Relaxed structures: In6AlP6As

One point defect at a time was put into In6AlP6As: P vacancy (site 2 of 6); In vacancy (site 4 of 6); Li interstitial. The perfect cell has 42 atoms. Its lattice was held, and the atoms relaxed.

In6AlP6As (R3m), relaxed in r2SCAN:
{"group": "R3m", "cell": {"a": 4.152, "c": 71.303}, "sites": [["Al", "3a", 0, 0, 0.1423], ["As", "3a", 0, 0, 0.2495], ["In", "3a", 0, 0, 0.0011], ["In", "3a", 0, 0, 0.2864], ["In", "3a", 0, 0, 0.4304], ["In", "3a", 0, 0, 0.5691], ["In", "3a", 0, 0, 0.7158], ["In", "3a", 0, 0, 0.8544], ["P", "3a", 0, 0, 0.1092], ["P", "3a", 0, 0, 0.3946], ["P", "3a", 0, 0, 0.5333], ["P", "3a", 0, 0, 0.6799], ["P", "3a", 0, 0, 0.8183], ["P", "3a", 0, 0, 0.9653]]}

In6AlP6As (started in R3m), relaxed in PBEsol (doubtful: it relaxed to a cell whose proportions differ from the given one's by over 8%):
{"group": "Cm", "cell": {"a": 7.161, "b": 4.135, "c": 23.775, "beta": 95.76}, "sites": [["Al", "2a", 0.3576, 0.5, 0.5727], ["As", "2a", 0.2504, 0.5, 0.2513], ["In", "2a", 0.0696, 0.5, 0.7088], ["In", "2a", 0.1456, 0, 0.4367], ["In", "2a", 0.2136, 0.5, 0.1405], ["In", "2a", 0.2842, 0, 0.8526], ["In", "2a", 0.4309, 0, 0.2928], ["In", "2a", 0.4988, 0.5, 0.9966], ["P", "2a", 0.0347, 0, 0.1041], ["P", "2a", 0.1054, 0.5, 0.8162], ["P", "2a", 0.1817, 0, 0.545], ["P", "2a", 0.32, 0, 0.9601], ["P", "2a", 0.3908, 0.5, 0.6724], ["P", "2a", 0.4667, 0, 0.4001]]}

A neutral P vacancy (site 2 of 6) in In6AlP6As (R3m), 42-atom cell, spin-polarized, relaxed in r2SCAN:
41
Lattice="-6.2273 3.5954 0 6.2273 3.5954 0 -2.0758 -1.1985 -23.7678" pbc="T T T"
In -4.153 2.404 -23.744
In -0.01 2.391 -23.745
In -2.071 5.988 -23.744
P 2.074 3.594 -22.86
P -0.002 -0.001 -22.838
P -2.078 3.594 -22.838
In -0.003 0.002 -20.263
In -2.076 3.592 -20.263
In 2.078 3.597 -20.278
P -2.078 1.197 -19.359
P 2.076 1.201 -19.376
P 0.002 4.793 -19.376
In -2.075 1.199 -16.777
In 2.077 1.2 -16.804
In 0.002 4.794 -16.804
P -4.16 2.403 -15.895
P 0.012 2.404 -15.898
P -2.074 5.982 -15.895
Al -4.147 2.394 -13.513
Al 0.007 2.401 -13.517
Al 4.151 2.403 -13.513
P -0.026 0.021 -12.829
P -2.071 3.562 -12.829
P 2.109 3.614 -12.805
In -0.116 0.108 -10.217
In -2.04 3.441 -10.217
In 2.238 3.689 -10.177
P -4.126 4.789 -9.475
P 0.008 4.818 -9.475
In -2.107 1.181 -7.544
In -4.165 4.783 -6.93
In -0.016 4.788 -6.93
As -4.057 2.325 -6.108
As -0.13 2.322 -6.125
As 4.136 2.515 -6.108
In -0.045 2.371 -3.462
In -4.114 2.371 -3.45
In 4.148 2.442 -3.45
P -6.204 3.58 -2.554
P -2.078 3.623 -2.554
P 2.044 3.577 -2.554

A neutral P vacancy (site 2 of 6) in In6AlP6As (R3m), 42-atom cell, spin-polarized, relaxed in PBEsol (doubtful: it relaxed to a cell whose proportions differ from the given one's by over 8%):
41
Lattice="-6.2019 3.5807 0 6.2019 3.5807 0 -2.0673 -1.1936 -23.6547" pbc="T T T"
In -4.135 2.396 -23.635
In -0.01 2.382 -23.636
In -2.059 5.963 -23.635
P 2.067 3.58 -22.756
P -0.001 0 -22.729
P -2.068 3.579 -22.729
In -0.004 0.002 -20.165
In -2.067 3.576 -20.165
In 2.071 3.583 -20.184
P -2.07 1.192 -19.261
P 2.067 1.196 -19.283
P 0.003 4.773 -19.283
In -2.069 1.193 -16.69
In 2.068 1.195 -16.722
In 0.001 4.774 -16.722
P -4.146 2.394 -15.815
P 0.011 2.393 -15.818
P -2.067 5.954 -15.815
Al -4.136 2.385 -13.432
Al 0.006 2.39 -13.437
Al 4.132 2.388 -13.432
P -0.031 0.02 -12.753
P -2.065 3.544 -12.753
P 2.098 3.598 -12.735
In -0.132 0.112 -10.151
In -2.036 3.411 -10.151
In 2.234 3.677 -10.12
P -4.112 4.769 -9.424
P 0.007 4.796 -9.424
In -2.091 1.18 -7.596
In -4.146 4.765 -6.89
In -0.014 4.769 -6.89
As -4.013 2.302 -6.095
As -0.15 2.301 -6.107
As 4.122 2.535 -6.095
In -0.047 2.36 -3.451
In -4.089 2.36 -3.443
In 4.134 2.441 -3.443
P -6.171 3.563 -2.548
P -2.067 3.616 -2.548
P 2.034 3.562 -2.548

A neutral In vacancy (site 4 of 6) in In6AlP6As (R3m), 42-atom cell, spin-polarized, relaxed in r2SCAN:
41
Lattice="-6.2273 3.5954 0 6.2273 3.5954 0 -2.0758 -1.1985 -23.7678" pbc="T T T"
In -4.153 2.396 -23.691
In -0.002 2.396 -23.683
In 4.15 2.396 -23.683
P -6.227 3.594 -22.811
P -2.078 3.594 -22.807
P 2.075 3.596 -22.811
In -6.227 3.595 -20.247
In -2.077 3.595 -20.242
In 2.075 3.596 -20.247
P -2.075 1.196 -19.372
P 2.074 1.2 -19.372
P 0.001 4.794 -19.372
In -2.075 1.197 -16.808
In 2.074 1.2 -16.808
In 0.002 4.795 -16.808
P -4.146 2.4 -15.935
P -0.004 2.4 -15.935
P -2.075 5.987 -15.935
Al -4.173 2.384 -13.554
Al 0.026 2.384 -13.555
Al 4.153 2.426 -13.555
P -2.073 3.597 -13.03
P 0.002 0.002 -12.9
P 2.079 3.597 -12.9
In -0.001 0.003 -10.303
In 2.078 3.593 -10.303
P -2.073 1.37 -9.592
P -4.002 4.71 -9.592
P -0.133 4.717 -9.585
In -2.079 1.208 -7.083
In -4.145 4.786 -7.083
In -0.015 4.785 -7.074
As -4.155 2.395 -6.003
As 0.003 2.392 -6.001
As 4.149 2.402 -6.001
In -4.158 2.393 -3.366
In 0.001 2.393 -3.365
In 4.149 2.4 -3.365
P -0.002 -0.002 -2.478
P -2.078 3.594 -2.489
P 2.073 3.595 -2.478

A neutral In vacancy (site 4 of 6) in In6AlP6As (R3m), 42-atom cell, spin-polarized, relaxed in PBEsol (doubtful):
41
Lattice="-6.2019 3.5807 0 6.2019 3.5807 0 -2.0673 -1.1936 -23.6547" pbc="T T T"
In -4.133 2.388 -23.589
In 0 2.388 -23.577
In -2.067 5.967 -23.577
P -6.199 3.58 -22.703
P -2.068 3.58 -22.698
P 2.068 3.583 -22.703
In -6.2 3.58 -20.141
In -2.068 3.58 -20.134
In 2.068 3.582 -20.141
P -2.066 1.19 -19.264
P 2.065 1.196 -19.264
P 0.002 4.775 -19.264
In -2.068 1.191 -16.698
In 2.064 1.194 -16.698
In 0 4.774 -16.698
P -4.128 2.391 -15.833
P -0.01 2.391 -15.831
P -2.069 5.958 -15.831
Al -4.133 2.388 -13.437
Al -0.007 2.388 -13.436
Al -2.07 5.961 -13.436
P -0.002 -0.002 -12.826
P -2.07 3.579 -12.838
P 2.065 3.58 -12.826
In -6.201 3.58 -10.232
In 2.067 3.582 -10.232
P -2.067 1.447 -9.609
P -3.915 4.648 -9.609
P -0.219 4.648 -9.606
In -2.067 1.213 -7.102
In -4.118 4.765 -7.102
In -0.014 4.766 -7.1
As -4.142 2.383 -6.008
As 0.01 2.382 -6.008
As 4.135 2.398 -6.008
In -4.139 2.385 -3.374
In 0.007 2.384 -3.374
In 4.136 2.395 -3.374
P 0.001 0 -2.48
P -2.065 3.582 -2.497
P 2.068 3.582 -2.48

A neutral Li interstitial in In6AlP6As (R3m), 42-atom cell, relaxed in r2SCAN:
43
Lattice="-6.2273 3.5954 0 6.2273 3.5954 0 -2.0758 -1.1985 -23.7678" pbc="T T T"
In -4.166 2.392 -23.657
In 4.044 2.39 -23.657
In -0.06 2.471 -23.657
P -0.06 0.021 -22.862
P -2.133 3.617 -22.808
P 2.018 3.619 -22.808
In -0.06 0.021 -20.264
In -2.134 3.617 -20.244
In 2.017 3.618 -20.244
P -2.13 1.22 -19.421
P 2.016 1.219 -19.424
P -0.057 4.82 -19.421
In -2.125 1.222 -16.864
In 2.021 1.223 -16.866
In -0.052 4.823 -16.864
P -4.2 2.423 -16.018
P -0.05 2.425 -16.018
P 4.099 2.422 -16.017
Al -4.195 2.427 -13.659
Al -0.044 2.428 -13.659
Al 4.107 2.427 -13.658
P -0.043 0.031 -13.013
P -2.118 3.626 -13.012
P 2.033 3.627 -13.012
In -0.035 0.036 -10.45
In -2.114 3.631 -10.449
In 2.039 3.628 -10.449
P -2.111 1.233 -9.582
P 2.041 1.234 -9.573
P -0.035 4.83 -9.582
In -2.11 1.234 -7.05
In -0.035 4.831 -7.05
In 2.041 1.234 -7.033
As -4.184 2.428 -6.055
As -0.038 2.438 -6.055
As 4.124 2.436 -6.05
In -4.212 2.375 -3.448
In -0.097 2.439 -3.448
In 4.134 2.442 -3.442
P -0.028 0.04 -2.492
P -2.152 3.635 -2.493
P 2.024 3.593 -2.493
Li 2.02 1.222 -1.619

A neutral Li interstitial in In6AlP6As (R3m), 42-atom cell, relaxed in PBEsol (doubtful: it relaxed to a cell whose proportions differ from the given one's by over 8%):
43
Lattice="-6.2019 3.5807 0 6.2019 3.5807 0 -2.0673 -1.1936 -23.6547" pbc="T T T"
In -4.149 2.384 -23.545
In 4.032 2.383 -23.545
In -0.058 2.46 -23.545
P -0.057 0.022 -22.746
P -2.123 3.603 -22.698
P 2.011 3.605 -22.698
In -0.058 0.022 -20.161
In -2.124 3.603 -20.146
In 2.011 3.604 -20.146
P -2.12 1.216 -19.328
P 2.01 1.216 -19.33
P -0.055 4.8 -19.328
In -2.117 1.217 -16.781
In 2.012 1.217 -16.782
In -0.052 4.803 -16.781
P -4.183 2.412 -15.944
P -0.051 2.416 -15.944
P 4.082 2.412 -15.943
Al -4.179 2.416 -13.585
Al -0.045 2.417 -13.585
Al 4.089 2.416 -13.585
P -0.043 0.031 -12.955
P -2.111 3.611 -12.954
P 2.024 3.611 -12.954
In -0.036 0.035 -10.404
In -2.108 3.615 -10.403
In 2.028 3.611 -10.403
P -2.104 1.227 -9.542
P 2.031 1.228 -9.53
P -0.037 4.809 -9.542
In -2.103 1.227 -7.023
In 2.03 1.228 -7.003
In -0.037 4.809 -7.023
As -4.169 2.416 -6.026
As -0.04 2.426 -6.026
As 4.105 2.426 -6.023
In -4.192 2.375 -3.429
In -0.088 2.427 -3.429
In 4.112 2.43 -3.425
P -0.033 0.037 -2.482
P -2.135 3.617 -2.482
P 2.017 3.588 -2.482
Li 2.014 1.218 -1.61
